Computed properties of PbWO4 (I41/amd)

PbWO4 was modelled from CaCrO4 (I41/amd) by replacing Cr by W, then replacing Ca by Pb.

How was it computed?
We optimised the atoms and lattice with plane-wave PBE in our DFT code, keeping the symmetry. We then ran the hybrid HSE06@PBE (GPAW) on the result. For comparison we relaxed it with the machine-learned potential PET-MAD-S 1.6.

Computing times, on virtual CPUs of a shared Intel Xeon (Granite Rapids) server
Method | k-points | One run
PBE (our DFT code) | 5×5×5 | 18 s on 1 CPU
r2SCAN (our DFT code) | 5×5×5 | 26 s on 1 CPU
HSE06@PBE (GPAW) | 3×3×3 | not given
PET-MAD-S 1.6 | n/a | under 1 s on 1 CPU
One run is the wall time to compute the 12-atom cell from scratch, at fixed geometry with those k-points, plus any analysis of its bands, orbitals and charges, which differs between methods.

Spin-orbit coupling is left out of the properties listed below, though the crystal holds Pb and W.

Where are the atoms?
The crystal is tetragonal (I41/amd). Its primitive cell in extended XYZ format, in Å:
12
Lattice="-3.9264 3.9264 3.4951 3.9264 -3.9264 3.4951 3.9264 3.9264 -3.4951" pbc="T T T"
O 3.926 -1.418 2.846
O 1.418 0 4.593
O 2.508 3.926 1.098
O 3.926 1.418 2.846
O 2.508 0 0.649
O 0 1.418 2.397
O 3.926 2.508 -1.098
O 5.345 0 0.649
Pb 0 3.926 1.748
Pb 0 0 0
W 0 0 3.495
W 3.926 0 1.748

What is known of its stability?
At 0 K, PBE finds no imaginary vibration at the zone centre.

What does the calculation predict?
Property | PBE | HSE06@PBE | PET-MAD-S 1.6
Band gap (eV) | 3.78 | 5.06 | n/a
Formation energy (eV/atom) | −1.922 | n/a | n/a
Volume per atom (Å³) | 17.96 | n/a | 17.31
Bulk modulus (GPa) | 61 | n/a | 69

In PBE the gap is direct; the valence edge is mainly O p and Pb s; the conduction edge is mainly W d and Pb p.

What has been measured?
A sample of this composition has been made, with a cell that fits I41/a (quoted by Errandonea et al., 2006).